Relaxed structures: TiSiGe

A uniaxial stress strained TiSiGe along [100]. Positive strain is tensile. Indices refer to the conventional cell of the ordered crystal (Fdd2). The atoms and the rest of the lattice relaxed, so that the only stress is the imposed one.

TiSiGe (Fdd2), +1% uniaxial strain along [100], relaxed in r2SCAN (VASP):
{"group": "Fdd2", "cell": {"a": 4.96, "b": 8.619, "c": 8.424}, "sites": [["Ge", "8a", 0, 0, 0.0848], ["Si", "8a", 0, 0, 0.4166], ["Ti", "8a", 0, 0, 0.7486]]}

TiSiGe (Fdd2), +1% uniaxial strain along [100], relaxed in PBEsol (GPAW):
{"group": "Fdd2", "cell": {"a": 4.932, "b": 8.607, "c": 8.349}, "sites": [["Ge", "8a", 0, 0, 0.0838], ["Si", "8a", 0, 0, 0.4176], ["Ti", "8a", 0, 0, 0.7486]]}

TiSiGe (Fdd2), +1% uniaxial strain along [100], relaxed in LDA (CP2K):
{"group": "Fdd2", "cell": {"a": 4.895, "b": 8.516, "c": 8.306}, "sites": [["Ge", "8a", 0, 0, 0.083], ["Si", "8a", 0, 0, 0.4184], ["Ti", "8a", 0, 0, 0.7486]]}

TiSiGe (Fdd2), +2% uniaxial strain along [100], relaxed in r2SCAN (VASP):
{"group": "Fdd2", "cell": {"a": 5.009, "b": 8.595, "c": 8.425}, "sites": [["Ge", "8a", 0, 0, 0.0843], ["Si", "8a", 0, 0, 0.4172], ["Ti", "8a", 0, 0, 0.7485]]}

TiSiGe (Fdd2), +2% uniaxial strain along [100], relaxed in PBEsol (GPAW):
{"group": "Fdd2", "cell": {"a": 4.981, "b": 8.584, "c": 8.348}, "sites": [["Ge", "8a", 0, 0, 0.0833], ["Si", "8a", 0, 0, 0.4182], ["Ti", "8a", 0, 0, 0.7485]]}

TiSiGe (Fdd2), +2% uniaxial strain along [100], relaxed in LDA (CP2K):
{"group": "Fdd2", "cell": {"a": 4.944, "b": 8.495, "c": 8.304}, "sites": [["Ge", "8a", 0, 0, 0.0825], ["Si", "8a", 0, 0, 0.419], ["Ti", "8a", 0, 0, 0.7485]]}

TiSiGe (Fdd2), +3% uniaxial strain along [100], relaxed in r2SCAN (VASP):
{"group": "Fdd2", "cell": {"a": 5.058, "b": 8.575, "c": 8.427}, "sites": [["Ge", "8a", 0, 0, 0.0839], ["Si", "8a", 0, 0, 0.4177], ["Ti", "8a", 0, 0, 0.7484]]}

TiSiGe (Fdd2), +3% uniaxial strain along [100], relaxed in PBEsol (GPAW):
{"group": "Fdd2", "cell": {"a": 5.03, "b": 8.563, "c": 8.347}, "sites": [["Ge", "8a", 0, 0, 0.0829], ["Si", "8a", 0, 0, 0.4187], ["Ti", "8a", 0, 0, 0.7484]]}

TiSiGe (Fdd2), +3% uniaxial strain along [100], relaxed in LDA (CP2K):
{"group": "Fdd2", "cell": {"a": 4.992, "b": 8.475, "c": 8.302}, "sites": [["Ge", "8a", 0, 0, 0.082], ["Si", "8a", 0, 0, 0.4196], ["Ti", "8a", 0, 0, 0.7484]]}

TiSiGe (Fdd2), +3% uniaxial strain along [100], other dimensions held, relaxed in r2SCAN (VASP):
{"group": "Fdd2", "cell": {"a": 5.058, "b": 8.643, "c": 8.423}, "sites": [["Ge", "8a", 0, 0, 0.0842], ["Si", "8a", 0, 0, 0.4174], ["Ti", "8a", 0, 0, 0.7484]]}

TiSiGe (Fdd2), +3% uniaxial strain along [100], other dimensions held, relaxed in PBEsol (GPAW):
{"group": "Fdd2", "cell": {"a": 5.03, "b": 8.63, "c": 8.352}, "sites": [["Ge", "8a", 0, 0, 0.0832], ["Si", "8a", 0, 0, 0.4184], ["Ti", "8a", 0, 0, 0.7484]]}

TiSiGe (Fdd2), +3% uniaxial strain along [100], other dimensions held, relaxed in LDA (CP2K):
{"group": "Fdd2", "cell": {"a": 4.992, "b": 8.537, "c": 8.31}, "sites": [["Ge", "8a", 0, 0, 0.0822], ["Si", "8a", 0, 0, 0.4193], ["Ti", "8a", 0, 0, 0.7485]]}
